Relaxed structures: Ba3NiO4

In Ba3NiO4, one Ba atom in 12 was replaced by K or Rb. All runs used one cell of 32 atoms, in which the atoms and the lattice relaxed.

K substituting for Ba in Ba3NiO4 (R-3c), 1 in 12, spin-polarized, relaxed in r2SCAN:
32
Lattice="-7.8296 0 0 3.9148 -6.7909 0.0069 3.9148 -2.2748 11.0946" pbc="T T T"
O -3.891 -6.725 0.095
Ba -6.242 -1.71 1.331
Ba -2.25 -0.611 1.345
O -0.887 -6.128 1.4
O 1.806 -4.558 1.376
Ba -3.258 -4.547 1.417
Ni -0.012 -4.549 1.366
O -0.883 -2.987 1.531
O -3.938 -2.274 2.785
Ba 2.236 -3.964 4.122
Ba -0.669 -6.795 4.167
O 2.088 -6.795 4.167
Ni 3.882 -6.795 4.167
O -3.02 -5.243 4.151
Ba -1.679 -2.835 4.205
O 0.895 -1.556 4.175
O -0.024 -4.525 5.541
O 3.032 -3.812 6.795
O -0.887 -7.462 6.933
Ba 0.657 -2.252 6.909
Ba 1.665 -6.188 6.981
Ba -2.327 -5.089 6.995
Ni -3.927 -2.25 6.96
O -2.108 -2.241 6.95
O 3.938 -6.865 8.238
Ba 2.272 -8.508 9.704
Ba 6.187 -7.357 9.724
O 0.863 -6.139 9.699
O -1.709 -4.537 9.71
Ni 0.107 -4.537 9.71
K 3.303 -4.537 9.71
O 0.863 -2.935 9.722

K substituting for Ba in Ba3NiO4 (R-3c), 1 in 12, spin-polarized, relaxed in PBEsol:
32
Lattice="-7.742 0 0 3.871 -6.7143 0.0042 3.871 -2.2449 10.9809" pbc="T T T"
O -3.849 -6.651 0.103
Ba -6.173 -1.694 1.312
Ba -2.236 -0.604 1.312
O -0.889 -6.064 1.377
Ba -3.213 -4.482 1.379
Ni -0.003 -4.502 1.413
O 1.798 -4.502 1.352
O -0.88 -2.947 1.508
O -3.893 -2.245 2.753
Ba -0.66 -6.717 4.122
O 2.056 -6.717 4.122
Ni 3.849 -6.717 4.122
O -2.981 -5.166 4.11
Ba 2.222 -3.926 4.082
O 0.89 -1.554 4.129
Ba -1.649 -2.793 4.157
O -0.022 -4.474 5.486
O 2.991 -3.773 6.731
Ni -3.874 -2.218 6.826
O -0.889 -7.369 6.867
Ba 1.635 -6.115 6.927
Ba -2.302 -5.025 6.927
O -2.073 -2.218 6.887
Ba 0.658 -2.238 6.859
O 3.893 -6.782 8.14
Ba 2.251 -8.414 9.604
Ba 6.122 -7.265 9.62
O 0.86 -6.09 9.597
O -1.72 -4.482 9.61
Ni 0.092 -4.482 9.61
K 3.258 -4.482 9.61
O 0.86 -2.874 9.623

K substituting for Ba in Ba3NiO4 (R-3c), 1 in 12, spin-polarized, relaxed in r2SCAN+rVV10:
32
Lattice="-7.797 0 0 3.8985 -6.766 0.0078 3.8985 -2.2681 10.9999" pbc="T T T"
O -3.879 -6.703 0.092
Ba -6.216 -1.705 1.318
Ba -2.24 -0.611 1.331
O -0.887 -6.108 1.387
Ba -3.244 -4.526 1.401
Ni -0.011 -4.535 1.361
O 1.803 -4.54 1.367
O -0.88 -2.973 1.504
O -3.921 -2.266 2.758
Ba -0.664 -6.771 4.132
O 2.076 -6.771 4.132
Ni 3.869 -6.771 4.132
O -3.006 -5.219 4.12
Ba 2.228 -3.95 4.088
O 0.892 -1.556 4.136
Ba -1.67 -2.826 4.168
O -0.023 -4.51 5.498
O 3.019 -3.803 6.752
O -0.887 -7.433 6.877
Ba 1.658 -6.165 6.924
Ba -2.318 -5.07 6.938
Ni -3.91 -2.241 6.894
O -2.095 -2.235 6.889
Ba 0.654 -2.25 6.855
O 3.918 -6.839 8.172
Ba 2.263 -8.476 9.623
Ba 6.161 -7.334 9.641
O 0.864 -6.122 9.619
O -1.709 -4.522 9.628
Ni 0.105 -4.522 9.628
K 3.286 -4.522 9.628
O 0.864 -2.922 9.637

Rb substituting for Ba in Ba3NiO4 (R-3c), 1 in 12, spin-polarized, relaxed in r2SCAN:
32
Lattice="-7.8506 0 0 3.9253 -6.7974 -0.0135 3.9253 -2.2439 11.1265" pbc="T T T"
O -3.892 -6.698 0.122
Ba -6.25 -1.69 1.343
O -0.883 -6.116 1.381
O 1.803 -4.552 1.359
Ba -3.264 -4.534 1.407
Ni -0.007 -4.533 1.405
Ba -2.264 -0.592 1.361
O -0.891 -2.987 1.576
O -3.959 -2.256 2.786
O -3.03 -5.238 4.15
Ba 2.237 -3.955 4.118
Ba -0.676 -6.789 4.161
O 2.093 -6.789 4.161
Ni 3.891 -6.789 4.161
Ba -1.688 -2.826 4.217
O 0.895 -1.543 4.185
O -0.034 -4.525 5.548
O 3.035 -3.794 6.758
O -0.883 -7.463 6.94
Ni -3.932 -2.248 6.93
Ba 0.661 -2.247 6.928
Ba 1.661 -6.189 6.974
Ba -2.324 -5.091 6.992
O -2.123 -2.229 6.975
O 3.958 -6.881 8.2
Ba 2.293 -8.483 9.714
Ba 6.218 -7.339 9.734
O 0.851 -6.13 9.699
O -1.702 -4.512 9.731
Ni 0.109 -4.512 9.731
Rb 3.32 -4.512 9.731
O 0.851 -2.895 9.762

Rb substituting for Ba in Ba3NiO4 (R-3c), 1 in 12, spin-polarized, relaxed in PBEsol:
32
Lattice="-7.7645 0 0 3.8823 -6.7234 -0.0141 3.8823 -2.2183 11.0077" pbc="T T T"
O -3.852 -6.627 0.125
O 1.797 -4.496 1.338
Ba -6.186 -1.679 1.328
Ba -2.246 -0.584 1.332
O -0.886 -6.059 1.365
Ba -3.22 -4.473 1.377
Ni -0.003 -4.492 1.423
O -0.885 -2.942 1.556
O -3.913 -2.229 2.759
Ba -0.666 -6.715 4.116
O 2.061 -6.715 4.116
Ni 3.857 -6.715 4.116
O -2.991 -5.165 4.106
Ba 2.221 -3.921 4.077
O 0.891 -1.542 4.139
Ba -1.661 -2.785 4.168
O -0.031 -4.477 5.486
O 2.998 -3.764 6.69
Ni -3.885 -2.215 6.822
O -0.886 -7.371 6.867
Ba 1.636 -6.123 6.914
Ba -2.304 -5.027 6.917
O -2.085 -2.211 6.907
Ba 0.663 -2.233 6.868
O 3.913 -6.802 8.106
Ba 2.268 -8.4 9.61
Ba 6.15 -7.248 9.628
O 0.846 -6.084 9.593
O -1.707 -4.462 9.626
Ni 0.1 -4.462 9.626
Rb 3.274 -4.462 9.626
O 0.846 -2.841 9.659

Rb substituting for Ba in Ba3NiO4 (R-3c), 1 in 12, spin-polarized, relaxed in r2SCAN+rVV10:
32
Lattice="-7.8169 0 0 3.9084 -6.7753 -0.0125 3.9084 -2.238 11.0281" pbc="T T T"
O -3.877 -6.678 0.112
O 1.801 -4.536 1.348
Ba -6.225 -1.687 1.336
Ba -2.251 -0.592 1.347
O -0.884 -6.1 1.372
Ba -3.248 -4.516 1.395
Ni -0.006 -4.522 1.379
O -0.886 -2.973 1.554
O -3.939 -2.249 2.762
Ba -0.669 -6.768 4.125
O 2.079 -6.768 4.125
Ni 3.877 -6.768 4.125
O -3.017 -5.215 4.119
Ba 2.226 -3.948 4.081
O 0.891 -1.545 4.143
Ba -1.682 -2.812 4.181
O -0.031 -4.511 5.499
O 3.022 -3.787 6.708
O -0.884 -7.436 6.877
Ba 1.657 -6.168 6.915
Ba -2.316 -5.073 6.925
Ni -3.915 -2.238 6.882
O -2.107 -2.224 6.913
Ba 0.66 -2.244 6.866
O 3.94 -6.857 8.137
Ba 2.276 -8.461 9.629
Ba 6.184 -7.312 9.648
O 0.848 -6.113 9.615
O -1.698 -4.499 9.645
Ni 0.11 -4.499 9.645
Rb 3.309 -4.499 9.645
O 0.848 -2.885 9.675
